Relaxed structures: Sn2GeSiO8

Biaxial strain was applied to Sn2GeSiO8 in the (010) plane. Positive strain is tensile. Indices refer to the conventional cell of the ordered crystal (Cmm2). On the tetragonal axes of the simpler crystal in which Si and Ge aren't told apart, (010) is of the type {110}. The atoms and the rest of the lattice relaxed, so that the only stress is the imposed one.

Sn2GeSiO8 (Cmm2), -1.5% biaxial strain in the (010) plane, relaxed in PBE:
{"group": "Cmm2", "cell": {"a": 6.388, "b": 6.537, "c": 5.969}, "sites": [["Ge", "2b", 0, 0.5, 0.2612], ["O", "4d", 0.1818, 0, 0.7205], ["O", "4d", 0.1945, 0, 0.2778], ["O", "4e", 0, 0.2905, 0.485], ["O", "4e", 0, 0.3137, 0.0166], ["Si", "2a", 0, 0, 0.4934], ["Sn", "2a", 0, 0, 0.0054], ["Sn", "2b", 0, 0.5, 0.7399]]}

Sn2GeSiO8 (Cmm2), +1.5% biaxial strain in the (010) plane, relaxed in PBE:
{"group": "Cmm2", "cell": {"a": 6.467, "b": 6.582, "c": 6.15}, "sites": [["Ge", "2b", 0, 0.5, 0.7386], ["O", "4d", 0.1848, 0.5, 0.9833], ["O", "4d", 0.208, 0.5, 0.5151], ["O", "4e", 0, 0.1808, 0.2788], ["O", "4e", 0, 0.1922, 0.7226], ["Si", "2a", 0, 0, 0.5072], ["Sn", "2a", 0, 0, 0.994], ["Sn", "2b", 0, 0.5, 0.2604]]}

Sn2GeSiO8 (Cmm2), +3% biaxial strain in the (010) plane, relaxed in PBE:
{"group": "Cmm2", "cell": {"a": 6.435, "b": 6.68, "c": 6.241}, "sites": [["Ge", "2b", 0, 0.5, 0.7384], ["O", "4d", 0.1842, 0.5, 0.9832], ["O", "4d", 0.2074, 0.5, 0.5152], ["O", "4e", 0, 0.1802, 0.2786], ["O", "4e", 0, 0.1908, 0.7227], ["Si", "2a", 0, 0, 0.5079], ["Sn", "2a", 0, 0, 0.9936], ["Sn", "2b", 0, 0.5, 0.2605]]}

Sn2GeSiO8 (Cmm2), +3% biaxial strain in the (010) plane, other dimensions held, relaxed in PBE:
{"group": "Cmm2", "cell": {"a": 6.501, "b": 6.68, "c": 6.241}, "sites": [["Ge", "2b", 0, 0.5, 0.7384], ["O", "4d", 0.1842, 0.5, 0.9834], ["O", "4d", 0.2066, 0.5, 0.5152], ["O", "4e", 0, 0.1799, 0.2789], ["O", "4e", 0, 0.1901, 0.7224], ["Si", "2a", 0, 0, 0.5076], ["Sn", "2a", 0, 0, 0.9937], ["Sn", "2b", 0, 0.5, 0.2606]]}
